Li6Fe5NiO12 (C2/m)

The starting structure is Materials Project mp-765833.

Method
VASP relaxed the atoms and the lattice in PBE+U, with PBE PAW potentials (Li_sv, O, Fe_pv, Ni_pv), a 520 eV cutoff, Gaussian smearing of 0.05 eV, U = 5.3 eV on Fe d, U = 6.2 eV on Ni d and 5×5×2 k-points along the computed cell's own vectors. r2SCAN was run once at that geometry, with no U, from the same starting spins. The spins are collinear and spin–orbit coupling is left out, so no moment has an orbital part. An atom's moment is the part within a sphere round it, so the atoms' moments needn't add up to the cell's. In a test, such moments on V to Ni lay typically 0.2 to 0.4 μB from measured ordered moments. In a test, a search of spin orders like the one below ended with antiparallel spins for three in four known antiferromagnets, and with parallel ones for seven in eight ferromagnets.

Computing times, on virtual CPUs of a shared server
Method | k-points | Work | Runs | Total CPU time
PBE+U (VASP) | 5×5×2 | 1 cell of 24 atoms, relaxed | 10 | 5.1 h
r2SCAN (VASP) | 5×5×2 | 1 cell of 24 atoms, fixed geometry | 1 | 75 min
A total includes any relaxation, mostly from another method's geometry, and further runs for band edges, spin states, other properties or references, whose cells and meshes can differ.

In a metal, r2SCAN tends to overstate moments. The PBE+U formation energy is against the pure elements, each relaxed by the same method but with no U on Fe or Ni. It includes the fitted corrections of Wang et al. (2021) that the Materials Project uses: −0.687 eV for each O, −2.256 eV for each Fe and −2.541 eV for each Ni. In a test on known compounds, such values lay typically 0.05 eV per atom from measured enthalpies, and over 0.18 in one case of ten. It doesn't show whether the crystal is stable against other compounds.

Structure
The crystal is monoclinic (C2/m). Its 24-atom cell in fractional coordinates:
a, b, c = 5.108, 5.108, 10.146 Å; α, β, γ = 94.73°, 94.73°, 120°
Li 0.9142 0.9142 0.7487
Li 0.7542 0.4207 0.2579
Li 0.4207 0.7542 0.2579
Li 0.5793 0.2458 0.7421
Li 0.2458 0.5793 0.7421
Li 0.0858 0.0858 0.2513
O 0.7962 0.7962 0.3866
O 0.962 0.3055 0.8857
O 0.3055 0.962 0.8857
O 0.8704 0.5371 0.6133
O 0.5371 0.8704 0.6133
O 0.6188 0.6188 0.8857
O 0.3812 0.3812 0.1143
O 0.4629 0.1296 0.3867
O 0.1296 0.4629 0.3867
O 0.6945 0.038 0.1143
O 0.038 0.6945 0.1143
O 0.2038 0.2038 0.6134
Fe 0.5 0.5 0.5
Fe 0.8336 0.1664 0.5
Fe 0.1664 0.8336 0.5
Fe 0.6667 0.3333 0
Fe 0.3333 0.6667 0
Ni 0 0 0

Spin moments in μB, in the same order of atoms:
PBE+U: 0.00 0.00 0.00 0.00 0.00 0.00 0.28 0.12 0.12 0.28 0.28 0.12 0.12 0.28 0.28 0.12 0.12 0.28 4.28 4.28 4.28 4.17 4.17 1.71
r2SCAN: 0.00 0.00 0.00 0.00 0.00 0.00 0.36 0.22 0.22 0.36 0.36 0.21 0.21 0.36 0.36 0.22 0.22 0.36 4.12 4.12 4.12 3.90 3.90 1.57

Results
Net spin moment of the 24-atom cell: PBE+U gives 26.00 μB, r2SCAN gives 26.00 μB
Formation energy: PBE+U gives −1.850 eV/atom
Volume: PBE+U gives 9.42 Å³ per atom

In PBE+U the state given has parallel spins, and no gap or one of under 0.1 eV. Its spins started with sizes of 5 μB on Fe and 3 μB on Ni. The crystal was first relaxed from a start with parallel spins, and two other patterns of signs were then tried at that geometry. The first state is the one given. The nearest other had antiparallel spins that don't cancel, with a net moment of 2.00 μB for this cell, and lay 14 meV per atom of Fe or Ni above it. An order that wasn't tried may lie lower. The relaxation kept the symmetry of the atoms and their starting spins. Any distortions of under 0.02 Å were then averaged out.